Relaxed structures: Ti2Rh6B

Films of Ti2Rh6B with (111) faces were cut to different thicknesses. Each has the bulk's composition, and bare surfaces. The in-plane lattice was held at the bulk's, and all atoms relaxed.

Ti2Rh6B (Fm-3m), relaxed in r2SCAN+rVV10:
{"group": "Fm-3m", "cell": {"a": 7.813}, "sites": [["B", "4a", 0, 0, 0], ["Rh", "24e", 0, 0, 0.2583], ["Ti", "8c", 0.25, 0.25, 0.25]]}

The (111) surface of Ti2Rh6B (Fm-3m), 4.5 Å film, relaxed in r2SCAN:
9
Lattice="5.5403 0 0 -2.7702 4.7981 0 0 0 15.3278" pbc="T T F"
Rh 2.77 0.085 6.531
Rh 1.459 2.356 6.531
Rh 4.081 2.356 6.531
Ti 0 0 6.767
B 0 3.199 7.664
Ti 2.77 1.599 8.56
Rh 0 1.514 8.796
Rh -1.459 4.041 8.796
Rh 1.459 4.041 8.796

The (111) surface of Ti2Rh6B (Fm-3m), 4.5 Å film, relaxed in PBEsol:
9
Lattice="5.513 0 0 -2.7565 4.7744 0 0 0 15.3278" pbc="T T F"
Rh 2.757 0.091 6.542
Rh 1.457 2.342 6.542
Rh 4.056 2.342 6.542
Ti 0 0 6.741
B 0 3.183 7.664
Ti 2.757 1.591 8.587
Rh 0 1.501 8.786
Rh -1.457 4.024 8.786
Rh 1.457 4.024 8.786

The (111) surface of Ti2Rh6B (Fm-3m), 4.5 Å film, relaxed in r2SCAN+rVV10:
9
Lattice="5.525 0 0 -2.7625 4.7848 0 0 0 15.3278" pbc="T T F"
Rh 2.763 0.085 6.531
Rh 1.455 2.35 6.531
Rh 4.07 2.35 6.531
Ti 0 0 6.76
B 0 3.19 7.664
Ti 2.763 1.595 8.567
Rh 0 1.51 8.797
Rh -1.455 4.03 8.797
Rh 1.455 4.03 8.797

The (111) surface of Ti2Rh6B (Fm-3m), 9.0 Å film, relaxed in r2SCAN:
18
Lattice="5.5403 0 0 -2.7702 4.7981 0 0 0 19.8285" pbc="T T F"
Rh 2.77 0.091 6.542
Rh 1.464 2.354 6.542
Rh 4.077 2.354 6.542
Ti 0 0 6.697
B 0 3.199 7.614
Ti 2.77 1.599 8.641
Rh 0 1.55 8.836
Rh -1.427 4.023 8.836
Rh 1.427 4.023 8.836
Rh 1.343 0.775 10.993
Rh 4.198 0.775 10.993
Rh 2.77 3.248 10.993
Ti 0 3.199 11.187
B 2.77 1.599 12.215
Ti 0 0 13.132
Rh -1.306 2.444 13.287
Rh 1.306 2.444 13.287
Rh 0 4.707 13.287

The (111) surface of Ti2Rh6B (Fm-3m), 9.0 Å film, relaxed in PBEsol:
18
Lattice="5.513 0 0 -2.7565 4.7744 0 0 0 19.8285" pbc="T T F"
Rh 2.756 0.094 6.559
Rh 1.459 2.34 6.559
Rh 4.054 2.34 6.559
Ti 0 0 6.698
B 0 3.183 7.628
Ti 2.757 1.591 8.663
Rh 0 1.539 8.841
Rh -1.424 4.005 8.841
Rh 1.424 4.005 8.841
Rh 1.333 0.769 10.988
Rh 4.18 0.769 10.988
Rh 2.756 3.236 10.988
Ti 0 3.183 11.165
B 2.757 1.591 12.2
Ti 0 0 13.131
Rh -1.297 2.434 13.27
Rh 1.297 2.434 13.27
Rh 0 4.681 13.27

The (111) surface of Ti2Rh6B (Fm-3m), 9.0 Å film, relaxed in r2SCAN+rVV10:
18
Lattice="5.525 0 0 -2.7625 4.7848 0 0 0 19.8285" pbc="T T F"
Rh 2.763 0.091 6.547
Rh 1.46 2.347 6.547
Rh 4.065 2.347 6.547
Ti 0 0 6.695
B 0 3.19 7.619
Ti 2.763 1.595 8.65
Rh 0 1.546 8.839
Rh -1.424 4.012 8.839
Rh 1.424 4.012 8.839
Rh 1.339 0.773 10.989
Rh 4.186 0.773 10.989
Rh 2.763 3.239 10.989
Ti 0 3.19 11.179
B 2.763 1.595 12.21
Ti 0 0 13.133
Rh -1.303 2.438 13.281
Rh 1.303 2.438 13.281
Rh 0 4.694 13.281

The (111) surface of Ti2Rh6B (Fm-3m), 13.5 Å film, relaxed in r2SCAN:
27
Lattice="5.5403 0 0 -2.7702 4.7981 0 0 0 24.3292" pbc="T T F"
Rh 2.77 0.091 6.527
Rh 1.464 2.354 6.527
Rh 4.077 2.354 6.527
Ti 0 0 6.676
B 0 3.199 7.602
Ti 2.77 1.599 8.642
Rh 0 1.552 8.83
Rh -1.426 4.022 8.83
Rh 1.426 4.022 8.83
Rh 1.339 0.773 11.003
Rh 4.202 0.773 11.003
Rh 2.77 3.252 11.003
Ti 0 3.199 11.074
B 2.77 1.599 12.165
Ti 0 0 13.256
Rh -1.339 2.426 13.326
Rh 1.339 2.426 13.326
Rh 0 4.744 13.326
Rh 0 1.647 15.499
Rh -1.344 3.975 15.499
Rh 1.344 3.975 15.499
Ti 2.77 1.599 15.687
B 0 0 16.727
Ti 0 3.199 17.653
Rh 1.464 0.845 17.802
Rh 4.077 0.845 17.802
Rh 2.77 3.108 17.802

The (111) surface of Ti2Rh6B (Fm-3m), 13.5 Å film, relaxed in PBEsol:
27
Lattice="5.513 0 0 -2.7565 4.7744 0 0 0 24.3292" pbc="T T F"
Rh 2.757 0.093 6.554
Rh 1.459 2.341 6.554
Rh 4.054 2.341 6.554
Ti 0 0 6.691
B 0 3.183 7.627
Ti 2.757 1.591 8.672
Rh 0 1.541 8.846
Rh -1.422 4.004 8.846
Rh 1.422 4.004 8.846
Rh 1.33 0.768 11.007
Rh 4.183 0.768 11.007
Rh 2.757 3.239 11.007
Ti 0 3.183 11.074
B 2.757 1.591 12.165
Ti 0 0 13.255
Rh -1.33 2.415 13.322
Rh 1.33 2.415 13.322
Rh 0 4.719 13.322
Rh 0 1.642 15.483
Rh -1.334 3.953 15.483
Rh 1.334 3.953 15.483
Ti 2.757 1.591 15.657
B 0 0 16.702
Ti 0 3.183 17.638
Rh 1.459 0.842 17.775
Rh 4.054 0.842 17.775
Rh 2.756 3.09 17.775

The (111) surface of Ti2Rh6B (Fm-3m), 13.5 Å film, relaxed in r2SCAN+rVV10:
27
Lattice="5.525 0 0 -2.7625 4.7848 0 0 0 24.3292" pbc="T T F"
Rh 2.763 0.091 6.538
Rh 1.46 2.347 6.538
Rh 4.065 2.347 6.538
Ti 0 0 6.682
B 0 3.19 7.612
Ti 2.763 1.595 8.657
Rh 0 1.547 8.839
Rh -1.423 4.011 8.839
Rh 1.423 4.011 8.839
Rh 1.335 0.771 11.005
Rh 4.19 0.771 11.005
Rh 2.763 3.244 11.005
Ti 0 3.19 11.074
B 2.763 1.595 12.165
Ti 0 0 13.255
Rh -1.335 2.419 13.324
Rh 1.335 2.419 13.324
Rh 0 4.731 13.324
Rh 0 1.643 15.49
Rh -1.34 3.964 15.49
Rh 1.34 3.964 15.49
Ti 2.763 1.595 15.672
B 0 0 16.717
Ti 0 3.19 17.648
Rh 1.46 0.843 17.791
Rh 4.065 0.843 17.791
Rh 2.763 3.099 17.791

The (111) surface of Ti2Rh6B (Fm-3m), 18.0 Å film, relaxed in r2SCAN:
36
Lattice="5.5403 0 0 -2.7702 4.7981 0 0 0 28.8299" pbc="T T F"
Rh 2.77 0.092 6.521
Rh 1.465 2.353 6.521
Rh 4.075 2.353 6.521
Ti 0 0 6.663
B 0 3.199 7.591
Ti 2.77 1.599 8.636
Rh 0 1.553 8.821
Rh -1.425 4.022 8.821
Rh 1.425 4.022 8.821
Rh 1.338 0.773 10.991
Rh 4.202 0.773 10.991
Rh 2.77 3.253 10.991
Ti 0 3.199 11.05
B 2.77 1.599 12.153
Ti 0 0 13.268
Rh -1.339 2.426 13.319
Rh 1.339 2.426 13.319
Rh 0 4.745 13.319
Rh 0 1.653 15.511
Rh -1.339 3.972 15.511
Rh 1.339 3.972 15.511
Ti 2.77 1.599 15.562
B 0 0 16.677
Rh 1.432 0.827 17.839
Rh 4.108 0.827 17.839
Rh 2.77 3.144 17.839
Ti 0 3.199 17.78
Rh 2.77 0.046 20.009
Rh 1.425 2.376 20.009
Rh 4.115 2.376 20.009
Ti 0 0 20.194
B 0 3.199 21.239
Ti 2.77 1.599 22.167
Rh 0 1.507 22.309
Rh -1.465 4.044 22.309
Rh 1.465 4.044 22.309

The (111) surface of Ti2Rh6B (Fm-3m), 18.0 Å film, relaxed in PBEsol:
36
Lattice="5.513 0 0 -2.7565 4.7744 0 0 0 28.8299" pbc="T T F"
Rh 2.756 0.095 6.559
Rh 1.46 2.34 6.559
Rh 4.053 2.34 6.559
Ti 0 0 6.689
B 0 3.183 7.627
Ti 2.757 1.591 8.676
Rh 0 1.542 8.848
Rh -1.422 4.004 8.848
Rh 1.422 4.004 8.848
Rh 1.33 0.768 11.006
Rh 4.183 0.768 11.006
Rh 2.756 3.239 11.006
Ti 0 3.183 11.064
B 2.757 1.591 12.164
Ti 0 0 13.276
Rh -1.33 2.415 13.326
Rh 1.33 2.415 13.326
Rh 0 4.719 13.326
Rh 0 1.647 15.504
Rh -1.33 3.951 15.504
Rh 1.33 3.951 15.504
Ti 2.757 1.591 15.553
B 0 0 16.666
Rh 1.427 0.824 17.824
Rh 4.086 0.824 17.824
Rh 2.756 3.127 17.824
Ti 0 3.183 17.766
Rh 2.757 0.05 19.981
Rh 1.422 2.362 19.981
Rh 4.091 2.362 19.981
Ti 0 0 20.154
B 0 3.183 21.202
Ti 2.757 1.591 22.141
Rh 0 1.497 22.271
Rh -1.46 4.026 22.271
Rh 1.46 4.026 22.271

The (111) surface of Ti2Rh6B (Fm-3m), 18.0 Å film, relaxed in r2SCAN+rVV10:
36
Lattice="5.525 0 0 -2.7625 4.7848 0 0 0 28.8299" pbc="T T F"
Rh 2.763 0.092 6.537
Rh 1.461 2.346 6.537
Rh 4.064 2.346 6.537
Ti 0 0 6.674
B 0 3.19 7.607
Ti 2.763 1.595 8.656
Rh 0 1.548 8.836
Rh -1.422 4.011 8.836
Rh 1.422 4.011 8.836
Rh 1.334 0.77 10.999
Rh 4.191 0.77 10.999
Rh 2.763 3.244 10.999
Ti 0 3.19 11.058
B 2.763 1.595 12.159
Ti 0 0 13.272
Rh -1.335 2.419 13.323
Rh 1.335 2.419 13.323
Rh 0 4.731 13.323
Rh 0 1.649 15.507
Rh -1.335 3.96 15.507
Rh 1.335 3.96 15.507
Ti 2.763 1.595 15.557
B 0 0 16.671
Rh 1.428 0.825 17.831
Rh 4.097 0.825 17.831
Rh 2.763 3.135 17.831
Ti 0 3.19 17.772
Rh 2.763 0.047 19.994
Rh 1.422 2.369 19.994
Rh 4.103 2.369 19.994
Ti 0 0 20.174
B 0 3.19 21.223
Ti 2.763 1.595 22.156
Rh 0 1.503 22.293
Rh -1.461 4.033 22.293
Rh 1.461 4.033 22.293
